Relaxed structures: Cs2PbSnBr2Cl4

In Cs2PbSnBr2Cl4, every Pb atom was replaced by Ge, Cd or Ba. Each began in the structure of Cs2PbSnBr2Cl4, and the atoms and the lattice relaxed within its symmetry.

Cs2PbSnBr2Cl4 (I4/mmm), unstable to distortion according to a learned potential, relaxed in rev-vdW-DF2 (CP2K):
{"group": "I4/mmm", "cell": {"a": 8.006, "c": 11.9}, "sites": [["Br", "4e", 0, 0, 0.2519], ["Cl", "8h", 0.2475, 0.2475, 0.5], ["Cs", "4d", 0, 0.5, 0.25], ["Pb", "2a", 0, 0, 0], ["Sn", "2b", 0, 0, 0.5]]}

Cs2GeSnBr2Cl4 (I4/mmm), unstable to distortion according to a learned potential, relaxed in PBEsol (GPAW):
{"group": "I4/mmm", "cell": {"a": 7.572, "c": 11.241}, "sites": [["Br", "4e", 0, 0, 0.2437], ["Cl", "8h", 0.2432, 0.2432, 0], ["Cs", "4d", 0, 0.5, 0.25], ["Ge", "2a", 0, 0, 0], ["Sn", "2b", 0, 0, 0.5]]}

Cs2GeSnBr2Cl4 (I4/mmm), unstable to distortion according to a learned potential, relaxed in rev-vdW-DF2 (CP2K):
{"group": "I4/mmm", "cell": {"a": 7.72, "c": 11.454}, "sites": [["Br", "4e", 0, 0, 0.2433], ["Cl", "8h", 0.2427, 0.2427, 0], ["Cs", "4d", 0, 0.5, 0.25], ["Ge", "2a", 0, 0, 0], ["Sn", "2b", 0, 0, 0.5]]}

Cs2CdSnBr2Cl4 (I4/mmm), relaxed in PBEsol (GPAW):
{"group": "I4/mmm", "cell": {"a": 7.573, "c": 11.247}, "sites": [["Br", "4e", 0, 0, 0.2433], ["Cd", "2a", 0, 0, 0], ["Cl", "8h", 0.243, 0.243, 0], ["Cs", "4d", 0, 0.5, 0.25], ["Sn", "2b", 0, 0, 0.5]]}

Cs2CdSnBr2Cl4 (I4/mmm), relaxed in rev-vdW-DF2 (CP2K):
{"group": "I4/mmm", "cell": {"a": 7.708, "c": 11.438}, "sites": [["Br", "4e", 0, 0, 0.2424], ["Cd", "2a", 0, 0, 0], ["Cl", "8h", 0.2419, 0.2419, 0], ["Cs", "4d", 0, 0.5, 0.25], ["Sn", "2b", 0, 0, 0.5]]}

Cs2BaSnBr2Cl4 (I4/mmm), unstable to distortion according to a learned potential, relaxed in PBEsol (GPAW):
{"group": "I4/mmm", "cell": {"a": 8.083, "c": 12.079}, "sites": [["Ba", "2a", 0, 0, 0], ["Br", "4e", 0, 0, 0.2579], ["Cl", "8h", 0.2419, 0.2419, 0.5], ["Cs", "4d", 0, 0.5, 0.25], ["Sn", "2b", 0, 0, 0.5]]}

Cs2BaSnBr2Cl4 (I4/mmm), unstable to distortion according to a learned potential, relaxed in rev-vdW-DF2 (CP2K):
{"group": "I4/mmm", "cell": {"a": 8.213, "c": 12.269}, "sites": [["Ba", "2a", 0, 0, 0], ["Br", "4e", 0, 0, 0.257], ["Cl", "8h", 0.2426, 0.2426, 0.5], ["Cs", "4d", 0, 0.5, 0.25], ["Sn", "2b", 0, 0, 0.5]]}

Cs2BaSnBr2Cl4 (I4/mmm), held on the lattice of Cs2PbSnBr2Cl4, relaxed in r2SCAN (VASP):
{"group": "I4/mmm", "cell": {"a": 7.942, "c": 11.795}, "sites": [["Ba", "2a", 0, 0, 0], ["Br", "4e", 0, 0, 0.2575], ["Cl", "8h", 0.2424, 0.2424, 0.5], ["Cs", "4d", 0, 0.5, 0.25], ["Sn", "2b", 0, 0, 0.5]]}

Cs2BaSnBr2Cl4 (I4/mmm), held on the lattice of Cs2PbSnBr2Cl4, relaxed in PBEsol (GPAW):
{"group": "I4/mmm", "cell": {"a": 7.85, "c": 11.665}, "sites": [["Ba", "2a", 0, 0, 0], ["Br", "4e", 0, 0, 0.2576], ["Cl", "8h", 0.2422, 0.2422, 0.5], ["Cs", "4d", 0, 0.5, 0.25], ["Sn", "2b", 0, 0, 0.5]]}

Cs2BaSnBr2Cl4 (I4/mmm), held on the lattice of Cs2PbSnBr2Cl4, relaxed in rev-vdW-DF2 (CP2K):
{"group": "I4/mmm", "cell": {"a": 8.006, "c": 11.9}, "sites": [["Ba", "2a", 0, 0, 0], ["Br", "4e", 0, 0, 0.257], ["Cl", "8h", 0.2427, 0.2427, 0.5], ["Cs", "4d", 0, 0.5, 0.25], ["Sn", "2b", 0, 0, 0.5]]}
